Relaxed structures: GaBr2I

In GaBr2I at 2 GPa, every Ga atom was replaced by Al, Sc or In. Each began in the structure of GaBr2I, and the atoms and the lattice relaxed at 2 GPa within its symmetry.

GaBr2I (P-1), at 2 GPa, relaxed in r2SCAN+D3(BJ) (our DFT code):
{"group": "P-1", "cell": {"a": 6.641, "b": 6.669, "c": 7.38, "alpha": 63.9, "beta": 63.64, "gamma": 61.82}, "sites": [["Br", "2i", 0.2711, 0.0537, 0.2487], ["Br", "2i", 0.3876, 0.5973, 0.761], ["Ga", "2i", 0.262, 0.343, 0.3389], ["I", "2i", 0.0812, 0.2583, 0.7545]]}

GaBr2I (P-1), at 2 GPa, relaxed in HSE06+D3(BJ) (our DFT code):
{"group": "P-1", "cell": {"a": 6.574, "b": 6.587, "c": 7.283, "alpha": 63.82, "beta": 63.75, "gamma": 61.91}, "sites": [["Br", "2i", 0.2707, 0.0479, 0.2495], ["Br", "2i", 0.3844, 0.5967, 0.7633], ["Ga", "2i", 0.2626, 0.3431, 0.3361], ["I", "2i", 0.0838, 0.2566, 0.7559]]}

GaBr2I (P-1), at 2 GPa, relaxed in LDA (SIESTA):
{"group": "P-1", "cell": {"a": 6.434, "b": 6.475, "c": 7.096, "alpha": 90.82, "beta": 116.91, "gamma": 118.56}, "sites": [["Br", "2i", 0.2828, 0.7308, 0.2538], ["Br", "2i", 0.3657, 0.625, 0.7751], ["Ga", "2i", 0.3336, 0.2642, 0.6824], ["I", "2i", 0.0022, 0.898, 0.7563]]}

AlBr2I (P-1), at 2 GPa, relaxed in r2SCAN+D3(BJ) (our DFT code):
{"group": "P-1", "cell": {"a": 6.655, "b": 6.685, "c": 7.354, "alpha": 63.92, "beta": 63.43, "gamma": 61.9}, "sites": [["Al", "2i", 0.2595, 0.3479, 0.3358], ["Br", "2i", 0.2675, 0.0627, 0.2477], ["Br", "2i", 0.3952, 0.5952, 0.7587], ["I", "2i", 0.0829, 0.2572, 0.7522]]}

AlBr2I (P-1), at 2 GPa, relaxed in rVV10 (our DFT code):
{"group": "P-1", "cell": {"a": 6.657, "b": 6.664, "c": 7.349, "alpha": 63.94, "beta": 63.69, "gamma": 62.08}, "sites": [["Al", "2i", 0.2618, 0.3462, 0.3324], ["Br", "2i", 0.2687, 0.0536, 0.248], ["Br", "2i", 0.3892, 0.5957, 0.7607], ["I", "2i", 0.0856, 0.2548, 0.7548]]}

AlBr2I (P-1), at 2 GPa, relaxed in HSE06+D3(BJ) (our DFT code):
{"group": "P-1", "cell": {"a": 6.59, "b": 6.603, "c": 7.251, "alpha": 63.51, "beta": 63.19, "gamma": 61.88}, "sites": [["Al", "2i", 0.26, 0.3508, 0.3292], ["Br", "2i", 0.2668, 0.0574, 0.2492], ["Br", "2i", 0.3917, 0.5921, 0.7641], ["I", "2i", 0.0882, 0.2541, 0.7522]]}

ScBr2I (C2/m), at 2 GPa, relaxed in r2SCAN+D3(BJ) (our DFT code):
{"group": "C2/m", "cell": {"a": 12.485, "b": 5.236, "c": 7.761, "beta": 109.08}, "sites": [["Br", "4i", 0.0013, 0, 0.2574], ["Br", "4i", 0.1568, 0.5, 0.5794], ["I", "4i", 0.1699, 0.5, 0.0923], ["Sc", "4i", 0.0015, 0.5, 0.7423]]}

ScBr2I (started in C2/m), at 2 GPa, relaxed in rVV10 (our DFT code):
{"group": "P-1", "cell": {"a": 5.283, "b": 6.756, "c": 7.803, "alpha": 107.74, "beta": 90.0, "gamma": 113.01}, "sites": [["Br", "2i", 0.16, 0.82, 0.5816], ["Br", "2i", 0.4972, 0.4945, 0.7419], ["I", "2i", 0.1726, 0.8452, 0.0937], ["Sc", "2i", 0.0013, 0.5027, 0.7421]]}

ScBr2I (C2/m), at 2 GPa, relaxed in HSE06+D3(BJ) (our DFT code):
{"group": "C2/m", "cell": {"a": 12.238, "b": 5.199, "c": 7.675, "beta": 109.21}, "sites": [["Br", "4i", 0.0027, 0, 0.2569], ["Br", "4i", 0.1597, 0.5, 0.5807], ["I", "4i", 0.1726, 0.5, 0.0935], ["Sc", "4i", 0.0017, 0.5, 0.7424]]}

InBr2I (P-1), at 2 GPa, relaxed in r2SCAN+D3(BJ) (our DFT code):
{"group": "P-1", "cell": {"a": 6.745, "b": 7.077, "c": 7.166, "alpha": 93.1, "beta": 115.74, "gamma": 117.55}, "sites": [["Br", "2i", 0.2694, 0.7363, 0.2641], ["Br", "2i", 0.3783, 0.6214, 0.7942], ["I", "2i", 0.0258, 0.1354, 0.2666], ["In", "2i", 0.3635, 0.2513, 0.7457]]}

InBr2I (P-1), at 2 GPa, relaxed in rVV10 (our DFT code) (doubtful: it relaxed to a cell whose proportions differ from the given one's by over 8%):
{"group": "P-1", "cell": {"a": 6.726, "b": 7.063, "c": 7.156, "alpha": 92.72, "beta": 115.34, "gamma": 117.4}, "sites": [["Br", "2i", 0.2571, 0.7366, 0.2655], ["Br", "2i", 0.3792, 0.6266, 0.7905], ["I", "2i", 0.0257, 0.14, 0.2615], ["In", "2i", 0.3666, 0.2499, 0.7431]]}

InBr2I (P-1), at 2 GPa, relaxed in HSE06+D3(BJ) (our DFT code):
{"group": "P-1", "cell": {"a": 6.655, "b": 6.967, "c": 7.065, "alpha": 92.91, "beta": 115.61, "gamma": 117.47}, "sites": [["Br", "2i", 0.265, 0.7375, 0.2642], ["Br", "2i", 0.379, 0.6238, 0.7924], ["I", "2i", 0.0258, 0.1368, 0.2646], ["In", "2i", 0.3646, 0.2507, 0.7445]]}

InBr2I (P-1), at 2 GPa, relaxed in LDA (SIESTA):
{"group": "P-1", "cell": {"a": 6.538, "b": 6.839, "c": 6.886, "alpha": 92.09, "beta": 115.8, "gamma": 117.66}, "sites": [["Br", "2i", 0.2498, 0.7365, 0.2656], ["Br", "2i", 0.376, 0.63, 0.7865], ["I", "2i", 0.03, 0.1456, 0.2581], ["In", "2i", 0.3695, 0.2494, 0.7445]]}
